Relaxed structures: MgZnGeO4

One point defect at a time was put into MgZnGeO4: Mg vacancy; Ge vacancy; H interstitial. The perfect cell has 28 atoms. Its lattice was held, and the atoms relaxed.

A neutral Mg vacancy in MgZnGeO4 (Imma), 28-atom cell, spin-polarized, relaxed in PBEsol (VASP):
27
Lattice="0 5.881 0 5.8923 0 0 0 0 -8.5441" pbc="T T T"
Ge 0 2.953 -8.525
O 1.314 4.411 -8.495
O 4.579 4.411 -8.495
Ge 0 5.869 -8.525
Mg 2.946 4.411 -7.373
O 0 0.068 -6.657
O 0 2.873 -6.657
Zn 1.463 1.47 -6.367
Zn 4.43 1.47 -6.367
O 2.946 0.067 -6.195
O 2.946 2.874 -6.195
Mg 0 4.411 -5.396
Ge 2.946 0.033 -4.29
O 1.682 1.47 -4.319
O 4.211 1.47 -4.319
Ge 2.946 2.908 -4.29
O 1.663 4.411 -4.293
O 4.229 4.411 -4.293
O 2.946 3.05 -2.388
O 2.946 5.771 -2.388
Zn 1.453 4.411 -2.171
Zn 4.439 4.411 -2.171
O 0 3.081 -1.837
O 0 5.74 -1.837
Mg 2.946 1.47 -1.228
O 1.3 1.47 -0.008
O 4.592 1.47 -0.008

A neutral Ge vacancy in MgZnGeO4 (Imma), 28-atom cell, spin-polarized, relaxed in PBEsol (VASP):
{"group": "P2/m", "cell": {"a": 5.881, "b": 5.892, "c": 8.544, "beta": 90.0}, "sites": [["Ge", "1a", 0, 0, 0], ["Ge", "1f", 0, 0.5, 0.5], ["Ge", "1h", 0.5, 0.5, 0.5], ["Mg", "2m", 0.2503, 0, 0.3695], ["Mg", "2n", 0.2364, 0.5, 0.14], ["O", "2m", 0.0109, 0, 0.7733], ["O", "2m", 0.4721, 0, 0.7483], ["O", "2n", 0.024, 0.5, 0.7175], ["O", "2n", 0.4902, 0.5, 0.7227], ["O", "4o", 0.2062, 0.242, 0.9971], ["O", "4o", 0.2496, 0.2837, 0.4967], ["Zn", "4o", 0.2579, 0.2476, 0.7602]]}

A neutral H interstitial in MgZnGeO4 (Imma), 28-atom cell, relaxed in PBEsol (VASP):
29
Lattice="0 5.881 0 5.8923 0 0 0 0 -8.5441" pbc="T T T"
O 1.33 1.435 -8.539
Ge 0 2.902 -8.522
Ge 0.031 5.85 -8.459
Mg 2.981 4.362 -7.375
O 5.869 2.855 -6.657
O 5.882 0.018 -6.612
Zn 1.46 1.443 -6.388
Zn 4.388 1.409 -6.418
O 2.941 2.835 -6.162
O 2.9 5.867 -6.148
Mg 0.017 4.367 -5.417
O 1.615 1.42 -4.252
O 4.216 1.374 -4.314
Ge 2.953 2.857 -4.299
O 4.259 4.351 -4.257
Ge 2.905 5.793 -4.282
O 1.634 4.294 -4.215
Mg 5.806 1.617 -3.226
O 3.118 2.822 -2.41
O 2.862 5.721 -2.359
H 1.06 0.056 -2.175
Zn 4.49 4.371 -2.181
O 0.068 0.06 -1.99
Zn 1.691 4.064 -2.017
O 0.049 3.003 -1.876
Mg 2.991 1.365 -1.123
O 4.602 4.421 -0.063
O 4.617 1.419 -0.007
O 1.336 4.392 -0.008
